Relaxed structures: Sr2ScNbO6

Biaxial strain was applied to Sr2ScNbO6 in the (010) plane. Positive strain is tensile. Indices refer to the conventional cell of the ordered crystal (Amm2). On the tetragonal axes of the simpler crystal in which Sc and Nb aren't told apart, (010) is of the type {110}. The atoms and the rest of the lattice relaxed, so that the only stress is the imposed one.

Sr2ScNbO6 (Amm2), unstable to distortion according to a learned potential, relaxed in PBEsol (VASP):
{"group": "Amm2", "cell": {"a": 8.064, "b": 5.72, "c": 5.747}, "sites": [["Nb", "2a", 0, 0, 0.4845], ["O", "4c", 0.2372, 0, 0.5265], ["O", "4d", 0, 0.2495, 0.7655], ["O", "4e", 0.5, 0.2494, 0.2555], ["Sc", "2b", 0.5, 0, 0.5029], ["Sr", "4c", 0.2784, 0, 0.9878]]}

Sr2ScNbO6 (Amm2), -3% biaxial strain in the (010) plane, relaxed in PBEsol (VASP):
{"group": "Amm2", "cell": {"a": 7.822, "b": 5.85, "c": 5.575}, "sites": [["Nb", "2a", 0, 0, 0.4778], ["O", "4c", 0.2385, 0, 0.5342], ["O", "4d", 0, 0.2421, 0.2493], ["O", "4e", 0.5, 0.2469, 0.2566], ["Sc", "2b", 0.5, 0, 0.5065], ["Sr", "4c", 0.2768, 0, 0.9967]]}

Sr2ScNbO6 (Amm2), -1.5% biaxial strain in the (010) plane, relaxed in PBEsol (VASP):
{"group": "Amm2", "cell": {"a": 7.943, "b": 5.781, "c": 5.661}, "sites": [["Nb", "2a", 0, 0, 0.4816], ["O", "4c", 0.2381, 0, 0.5289], ["O", "4d", 0, 0.2472, 0.2583], ["O", "4e", 0.5, 0.2484, 0.256], ["Sc", "2b", 0.5, 0, 0.5046], ["Sr", "4c", 0.2776, 0, 0.9926]]}

Sr2ScNbO6 (Amm2), +1.5% biaxial strain in the (010) plane, relaxed in PBEsol (VASP):
{"group": "Amm2", "cell": {"a": 8.185, "b": 5.666, "c": 5.834}, "sites": [["Nb", "2a", 0, 0, 0.4867], ["O", "4c", 0.236, 0, 0.5266], ["O", "4d", 0, 0.2471, 0.7723], ["O", "4e", 0.5, 0.2497, 0.755], ["Sc", "2b", 0.5, 0, 0.5012], ["Sr", "4c", 0.2791, 0, 0.9811]]}

Sr2ScNbO6 (Amm2), +3% biaxial strain in the (010) plane, relaxed in PBEsol (VASP):
{"group": "Amm2", "cell": {"a": 8.306, "b": 5.616, "c": 5.92}, "sites": [["Nb", "2a", 0, 0, 0.4885], ["O", "4c", 0.2345, 0, 0.5283], ["O", "4d", 0, 0.2452, 0.779], ["O", "4e", 0.5, 0.2486, 0.7551], ["Sc", "2b", 0.5, 0, 0.4996], ["Sr", "4c", 0.2794, 0, 0.9724]]}

Sr2ScNbO6 (Amm2), +3% biaxial strain in the (010) plane, other dimensions held, relaxed in PBEsol (VASP):
{"group": "Amm2", "cell": {"a": 8.306, "b": 5.72, "c": 5.92}, "sites": [["Nb", "2a", 0, 0, 0.4855], ["O", "4c", 0.2341, 0, 0.53], ["O", "4d", 0, 0.2477, 0.7786], ["O", "4e", 0.5, 0.2481, 0.7566], ["Sc", "2b", 0.5, 0, 0.4994], ["Sr", "4c", 0.2794, 0, 0.9712]]}
